Tetragonal SrHfPd2Al from first principles

SrHfPd2Al was derived from SrScPd2Al (I-4m2) by replacing Sc by Hf.

How was it computed?
r2SCAN: meta-GGA DFT (our DFT code), gave the structure
PBEsol: plane-wave DFT (our DFT code), relaxed for itself

Computing times, on virtual CPUs of a shared AMD EPYC server
Method | k-points | One run
r2SCAN (our DFT code) | 9×9×9 | 76 s on 1 CPU
PBEsol (our DFT code) | 9×9×9 | 48 s on 1 CPU
MS1 (VASP) | 9×9×9 | not given
LAK (VASP) | 9×9×9 | not given
HSE06 (our DFT code) | 7×7×7 | 1.8 min on 4 CPUs
PBEsol+DMFT (w2dynamics) | 10×10×10 | not given
One run is the wall time to compute the 5-atom cell from scratch, at fixed geometry with those k-points, plus any analysis of its bands, orbitals and charges, which differs between methods. DMFT's k-points and times are for primitive cells, which can have fewer atoms, and one run covers its bands and all the iterations of its loop.

The plasma energy is the unscreened one, from the bands' slopes on the Fermi surface, which was sampled on a fine grid of its own, and not on the k-mesh. It is not the plasmon's energy, which is shifted by transitions between bands. Among metals that have been measured, Drude fits to optical data mostly come within 10% of such values for simple and noble metals. They are up to about 40% lower for transition metals and their compounds, and lower still for strongly correlated ones. The mean over directions is a root mean square. Spin-orbit coupling can matter with Hf: in tests on metals with 5d elements, it lowered the plasma energy by 5% typically and 17% at most. The resistivity is only the part that phonons cause in a perfect, ordered crystal, by the Boltzmann equation with harmonic phonons and no thermal expansion. In tests, half of 74 compounds measured 1.1 to 2 times r2SCAN's value, or 1.2 to 2.1 times PBEsol's, in part from their defects. A quarter measured more, carbides often several times as much, and a few about a third less than was computed. Spin-orbit coupling is left out, and can matter with Hf: in tests with Ta, W, Re, Ir and Pt, leaving it out put the resistivity 4 to 36% low. With a mean free path under about 3 nm a real metal's resistivity begins to saturate. That is left out, and may be why PBEsol puts titanium's and vanadium's about 25% high. Vanadium's is 60% high in r2SCAN, which makes its coupling too strong. The mean over directions is the inverse of the mean conductivity, and is near a polycrystal's value.

Where are the atoms?
The crystal is tetragonal (I-4m2). Its primitive cell in extended XYZ format, in Å:
5
Lattice="0 -4.2763 0 -4.2763 0 0 2.1381 -2.1381 -5.948" pbc="T T T"
Al -2.138 -4.276 -2.974
Hf 0 -2.138 -2.974
Sr 0 0 0
Pd -2.138 -2.138 -1.392
Pd 0 -4.276 -4.556

What does the calculation predict?
Property | Method and value
Formation energy (eV/atom) | r2SCAN gives −0.607, PBEsol gives −0.573
Volume per atom (Å³) | r2SCAN gives 21.75, PBEsol gives 21.21
Resistivity from phonons at 300 K (mean over directions), in μΩ cm | PBEsol gives 63.8
Drude plasma energy (mean over directions), in eV | r2SCAN gives 3.74, PBEsol gives 3.65

It has no band gap in r2SCAN. It has none in HSE06 either. Dynamical mean-field theory (PBEsol+DMFT in w2dynamics; U = 5.1 eV and J = 0.7 eV on Pd d) describes the paramagnet at 600 K. Such results depend on U and J. The paramagnet is a Fermi liquid. It has a mass enhancement of 1.0 and no large unscreened d moment.

What is known of its stability?
At 0 K, PBEsol finds no imaginary vibration in a supercell of 135 atoms.